Relaxed structures: TaAl

Films of TaAl with (10-10) faces were cut to different thicknesses. Each has the bulk's composition, and bare surfaces. Indices refer to the conventional cell of the ordered crystal (R-3m). On the cubic axes of the simpler crystal in which Al and Ta aren't told apart, (10-10) is of the type {211}. The in-plane lattice was held at the bulk's, and all atoms relaxed.

The (10-10) surface of TaAl (R-3m), 4.2 Å film, relaxed in PBE (VASP):
10
Lattice="2.9216 0 0 0 14.0751 0 0 0 16.3755" pbc="T T F"
Al 0 9.06 6.928
Al 1.461 4.622 6.956
Ta 1.461 11.485 7.082
Ta 0 2.247 7.153
Al 1.461 0 8.188
Ta 1.461 7.038 8.188
Ta 0 11.828 9.223
Ta 1.461 2.591 9.293
Al 0 5.015 9.448
Al 1.461 9.453 9.419

The (10-10) surface of TaAl (R-3m), 5.1 Å film, relaxed in PBE (VASP):
12
Lattice="2.9216 0 0 0 14.0751 0 0 0 17.2193" pbc="T T F"
Ta 1.461 11.212 6.489
Al 0 8.999 7.313
Al 1.461 13.865 7.305
Al 1.461 4.506 7.389
Ta 0 2.156 7.497
Ta 1.461 6.99 8.564
Ta 0 11.777 8.656
Ta 1.461 2.536 9.723
Al 0 0.186 9.831
Al 0 4.902 9.915
Al 1.461 9.767 9.906
Ta 0 7.555 10.73

The (10-10) surface of TaAl (R-3m), 5.9 Å film, relaxed in PBE (VASP):
14
Lattice="2.9216 0 0 0 14.0751 0 0 0 18.0632" pbc="T T F"
Al 1.461 4.275 6.761
Ta 1.461 11.223 6.757
Al 1.461 13.815 7.734
Ta 0 2.088 7.849
Al 0 9.135 7.768
Ta 1.461 6.821 7.947
Al 0 4.692 9.032
Ta 0 11.729 9.032
Ta 1.461 2.562 10.116
Ta 0 7.296 10.214
Al 0 0.248 10.295
Al 1.461 9.644 10.33
Al 1.461 5.109 11.302
Ta 1.461 12.236 11.306

The (10-10) surface of TaAl (R-3m), 6.8 Å film, relaxed in PBE (VASP):
16
Lattice="2.9216 0 0 0 14.0751 0 0 0 18.9071" pbc="T T F"
Al 0 8.873 6.997
Ta 0 1.933 7.131
Al 1.461 4.293 7.104
Ta 1.461 11.25 7.111
Al 1.461 13.829 8.107
Ta 1.461 6.816 8.281
Al 1.461 9.399 9.419
Ta 0 11.752 9.435
Ta 1.461 2.323 9.472
Al 0 4.677 9.488
Ta 0 7.259 10.626
Al 0 0.246 10.8
Ta 0 2.825 11.796
Al 0 9.783 11.803
Ta 1.461 12.142 11.776
Al 1.461 5.203 11.91
